Crystal record: Ba2MgS2I2 (I4/mmm)

The starting structure is a calculated one from the Alexandria database (agm004542492).

How was it computed?
r2SCAN: meta-GGA DFT (our DFT code), gave the structure
HSE06: hybrid DFT (our DFT code), at the r2SCAN geometry
PBEsol: plane-wave DFT (our DFT code), relaxed for itself

Computing times, on virtual CPUs of a shared AMD EPYC server
Method | k-points | One run
r2SCAN (our DFT code) | 6×6×6 | 46 s on 1 CPU
PBEsol (our DFT code) | 6×6×6 | 27 s on 1 CPU
TASK (VASP) | 6×6×6 | not given
LAK (VASP) | 6×6×6 | not given
HSE06 (our DFT code) | 3×3×3 | 30 s on 1 CPU
DD-RSH-CAM+SOC (our DFT code) | 3×3×3 | 2.9 min on 2 CPUs
HSE06+BSE (VASP) | 5×5×5 | not given
One run is the wall time to compute the 7-atom cell from scratch, at fixed geometry with those k-points, plus any analysis of its bands, orbitals and charges, which differs between methods. One run of DD-RSH-CAM+SOC (our DFT code) leaves out the run for its permittivity. The time of a method with +BSE in its name includes its semilocal bands and screening, but not the run whose gap it borrows.

Spin-orbit coupling is left out of the properties listed below, though the crystal holds I. The formation energy's elemental references include the I2 molecule and the S8 molecule.

What does the calculation predict?
Property | r2SCAN | HSE06 | PBEsol
Band gap (eV) | 2.79 | 3.22 | 2.29
Formation energy (eV/atom) | −2.159 | n/a | −1.937
Volume per atom (Å³) | 32.16 | n/a | 30.68
Mean static permittivity | 11.8 | n/a | 12.1
Bulk modulus (GPa) | n/a | n/a | 36
Harmonic-mean electron mass (m_e) | 0.507 | n/a | 0.482

In r2SCAN the gap is indirect; the valence edge is mainly S p; the conduction edge is mainly Ba d and Mg s. r2SCAN+D4 in our DFT code has no result, as its dispersion term jumps near this geometry. Excitons were added by the Bethe-Salpeter equation (HSE06+BSE, in VASP), on r2SCAN bands moved rigidly to the gap of HSE06. The equation's k-mesh and limited bands can put its refractive index 5% off, or 10% near the absorption edge. HSE06's gap is often 1 to 3 eV too narrow in a wide-gap crystal, and about 1 eV in a thin film, which puts the excitons too low by as much, and an index up to 15% too high. In HSE06+BSE, the mean refractive index at 589 nm is 2.34.

What is known of its stability?
At 0 K, r2SCAN finds no imaginary vibration at the zone centre.

Where are the atoms?
data_Ba2MgS2I2
_symmetry_space_group_name_H-M 'I4/mmm'
_symmetry_Int_Tables_number 139
_cell_length_a 5.012
_cell_length_b 5.012
_cell_length_c 17.923
_cell_angle_alpha 90
_cell_angle_beta 90
_cell_angle_gamma 90
loop_
_atom_site_label
_atom_site_fract_x
_atom_site_fract_y
_atom_site_fract_z
Mg1 0 0 0
S1 0 0.5 0
I1 0 0 0.1808
Ba1 0 0 0.3885

Mg has 2 I at 3.24 and 4 S at 2.51 Å.